Tetragonal TiSnSi2Ge4 from first principles

TiSnSi2Ge4 was built from SiGe (F-43m) by replacing 50% of the Si by Sn in an ordered pattern, then making a 1 + 1 superlattice of Sn and Ti (110) planes ({100} on the underlying cubic axes).

VASP relaxed the cell in PBE, with PBE PAW potentials (Si, Ti_sv, Ge_d, Sn_d), a 500 eV cutoff, Gaussian smearing of 0.1 eV. That geometry also served for r2SCAN (GPAW). A copy was also relaxed with the machine-learned potential PET-MAD-S 1.6.

Computing times, on virtual CPUs of a shared server
Method | k-points | One run
PBE (VASP) | 6×6×6 | not given
r2SCAN (GPAW) | 6×6×6 | 2.8 min on 4 CPUs
PET-MAD-S 1.6 | n/a | under 1 s on 1 CPU
One run is the wall time to compute the 8-atom cell from scratch, at fixed geometry with those k-points, plus any analysis of its bands, orbitals and charges, which differs between methods.

The density of states is a broadened average over interpolated bands, and can be 20% or more from the value at the Fermi level itself.

data_TiSnSi2Ge4
_symmetry_space_group_name_H-M 'P-42m'
_symmetry_Int_Tables_number 111
_cell_length_a 5.573
_cell_length_b 5.573
_cell_length_c 6.309
_cell_angle_alpha 90
_cell_angle_beta 90
_cell_angle_gamma 90
loop_
_atom_site_label
_atom_site_fract_x
_atom_site_fract_y
_atom_site_fract_z
Ti1 0 0 0
Sn1 0.5 0.5 0
Si1 0 0.5 0.5
Ge1 0.2325 0.2325 0.7209

Property | Method and value
Band gap (eV) | PBE gives 0.00, r2SCAN gives 0.24
Formation energy (eV/atom) | PBE gives 0.195, PET-MAD-S 1.6 gives 0.183
Volume per atom (Å³) | PBE gives 24.49, PET-MAD-S 1.6 gives 24.16
Bulk modulus (GPa) | PET-MAD-S 1.6 gives 67
Density of states within 0.4 eV of E_F (states/eV per atom) | PBE gives 0.29
Shear modulus (GPa) | PET-MAD-S 1.6 gives 22

It has no band gap in PBE, and the states at the Fermi level are mainly Ti d and Ge p.

At 0 K, local-orbital PBE in the program CP2K finds no imaginary vibration at the zone centre. In PBE it is unstable against its elements.